Relaxed structures: SnGe

The amount of P in SnGe was varied, by putting it in place of one Ge atom (next to 1 Ge and 3 Sn) in cells of 32 and 8 atoms. In each cell the atoms and the lattice relaxed.

SnGe (P-3m1), relaxed in r2SCAN (VASP):
{"group": "P-3m1", "cell": {"a": 4.325, "c": 14.202}, "sites": [["Ge", "2c", 0, 0, 0.4136], ["Ge", "2d", "1/3", "2/3", 0.163], ["Sn", "2c", 0, 0, 0.1], ["Sn", "2d", "1/3", "2/3", 0.3509]]}

SnGe (P-3m1), relaxed in PBEsol (VASP):
{"group": "P-3m1", "cell": {"a": 4.315, "c": 14.15}, "sites": [["Ge", "2c", 0, 0, 0.4134], ["Ge", "2d", "1/3", "2/3", 0.1627], ["Sn", "2c", 0, 0, 0.0998], ["Sn", "2d", "1/3", "2/3", 0.3508]]}

SnGe (P-3m1), relaxed in r2SCAN+D3(BJ) (VASP):
{"group": "P-3m1", "cell": {"a": 4.306, "c": 14.148}, "sites": [["Ge", "2c", 0, 0, 0.4135], ["Ge", "2d", "1/3", "2/3", 0.163], ["Sn", "2c", 0, 0, 0.0999], ["Sn", "2d", "1/3", "2/3", 0.3508]]}

P substituting for Ge (next to 1 Ge and 3 Sn) in SnGe (P-3m1), 6.25% P, relaxed in r2SCAN (VASP):
{"group": "P3m1", "cell": {"a": 8.666, "c": 14.15}, "sites": [["Ge", "1a", 0, 0, 0.5819], ["Ge", "1b", "1/3", "2/3", 0.8387], ["Ge", "1c", "2/3", "1/3", 0.1624], ["Ge", "3d", 0.0008, 0.5004, 0.5879], ["Ge", "3d", 0.1663, 0.3326, 0.1627], ["Ge", "3d", 0.3319, 0.166, 0.8367], ["Ge", "3d", 0.5012, 0.0023, 0.4153], ["P", "1a", 0, 0, 0.4129], ["Sn", "1a", 0, 0, 0.0998], ["Sn", "1a", 0, 0, 0.8998], ["Sn", "1b", "1/3", "2/3", 0.6503], ["Sn", "1c", "2/3", "1/3", 0.3506], ["Sn", "3d", 0.1675, 0.335, 0.3517], ["Sn", "3d", 0.3331, 0.1666, 0.6475], ["Sn", "3d", 0.5001, 0.0003, 0.1002], ["Sn", "3d", 0.5003, 0.0006, 0.8992]]}

P substituting for Ge (next to 1 Ge and 3 Sn) in SnGe (P-3m1), 6.25% P, relaxed in PBEsol (VASP):
{"group": "P3m1", "cell": {"a": 8.642, "c": 14.105}, "sites": [["Ge", "1a", 0, 0, 0.5817], ["Ge", "1b", "1/3", "2/3", 0.8392], ["Ge", "1c", "2/3", "1/3", 0.1621], ["Ge", "3d", 0.0009, 0.5004, 0.5883], ["Ge", "3d", 0.1662, 0.3324, 0.1623], ["Ge", "3d", 0.3317, 0.1659, 0.8369], ["Ge", "3d", 0.5013, 0.0026, 0.4153], ["P", "1a", 0, 0, 0.4123], ["Sn", "1a", 0, 0, 0.0996], ["Sn", "1a", 0, 0, 0.9001], ["Sn", "1b", "1/3", "2/3", 0.6506], ["Sn", "1c", "2/3", "1/3", 0.3504], ["Sn", "3d", 0.1674, 0.3348, 0.3515], ["Sn", "3d", 0.3329, 0.1665, 0.6476], ["Sn", "3d", 0.5002, 0.0003, 0.1], ["Sn", "3d", 0.5004, 0.0007, 0.8994]]}

P substituting for Ge (next to 1 Ge and 3 Sn) in SnGe (P-3m1), 25% P, relaxed in r2SCAN (VASP):
8
Lattice="4.388 0 0 -2.194 3.8001 0 0 0 13.6358" pbc="T T T"
Sn 0 0 1.454
Ge 0 2.533 2.295
Sn 0 2.533 4.959
P 0 0 5.579
Ge 0 0 7.921
Sn 2.194 1.267 8.709
Ge 2.194 1.267 11.382
Sn 0 0 12.244

P substituting for Ge (next to 1 Ge and 3 Sn) in SnGe (P-3m1), 25% P, relaxed in PBEsol (VASP):
8
Lattice="4.3764 0 0 -2.1882 3.79 0 0 0 13.5502" pbc="T T T"
Sn 0 0 1.449
Ge 0 2.527 2.28
Sn 0 2.527 4.937
P 0 0 5.534
Ge 0 0 7.874
Sn 2.188 1.263 8.646
Ge 2.188 1.263 11.313
Sn 0 0 12.167

P substituting for Ge (next to 1 Ge and 3 Sn) in SnGe (P-3m1), 25% P, relaxed in r2SCAN+D3(BJ) (VASP):
8
Lattice="4.3712 0 0 -2.1856 3.7855 0 0 0 13.5587" pbc="T T T"
Sn 0 0 1.448
Ge 0 2.524 2.284
Sn 0 2.524 4.935
P 0 0 5.541
Ge 0 0 7.879
Sn 2.186 1.262 8.655
Ge 2.186 1.262 11.318
Sn 0 0 12.175
